PdHg2Zn (Pmm2)

PdHg2Zn was derived from PdCd2Zn (Pmm2; itself made from AuCd by substitution) by replacing Cd by Hg.

How was it computed?
Quantum ESPRESSO relaxed the cell in PBEsol, with GBRV 1.5 ultrasoft PBEsol pseudopotentials, cutoffs of 50 Ry for the orbitals and 400 Ry for the density, and Gaussian smearing of 0.1 eV. A copy was also relaxed with the machine-learned potential MACE-MPA-0 and revPBE (GPAW).

Computing times, on virtual CPUs of a shared server
Method | k-points | One run
PBEsol (Quantum ESPRESSO) | 12×8×7 | 1.8 min on 4 CPUs
revPBE (GPAW) | 12×8×7 | not given
r2SCAN (VASP) | 12×8×7 | not given
MACE-MPA-0 | n/a | under 1 s on 1 CPU
One run is the wall time to compute the 4-atom cell from scratch, at fixed geometry with those k-points, plus any analysis of its bands, orbitals and charges, which differs between methods.

A machine-learned potential finds that this structure, once disturbed, distorts and gains at least 15 meV per atom. The density of states is a broadened average over interpolated bands, and can be 20% or more from the value at the Fermi level itself. The Fermi velocity is from interpolated bands, which at times puts it 10 to 20% too low.

Where are the atoms?
data_PdHg2Zn
_symmetry_space_group_name_H-M 'Pmm2'
_symmetry_Int_Tables_number 25
_cell_length_a 3.137
_cell_length_b 4.486
_cell_length_c 4.948
_cell_angle_alpha 90
_cell_angle_beta 90
_cell_angle_gamma 90
loop_
_atom_site_label
_atom_site_fract_x
_atom_site_fract_y
_atom_site_fract_z
Zn1 0.5 0.5 0.1541
Pd1 0.5 0 0.8443
Hg1 0 0.5 0.6824
Hg2 0 0 0.3192

What does the calculation predict?
Method | Formation energy (eV/atom) | Volume per atom (Å³) | Density of states at E_F (states/eV per atom) | Mean Fermi velocity (10⁵ m/s)
PBEsol | −0.122 | 17.41 | 0.32 | 9.2
MACE-MPA-0 | −0.048 | 18.88 | n/a | n/a
revPBE | n/a | 19.41 | 0.36 | 8.7

It has no band gap in PBEsol.

What is known of its stability?
At 0 K, MACE-MPA-0 finds almost no stiffness against one strain.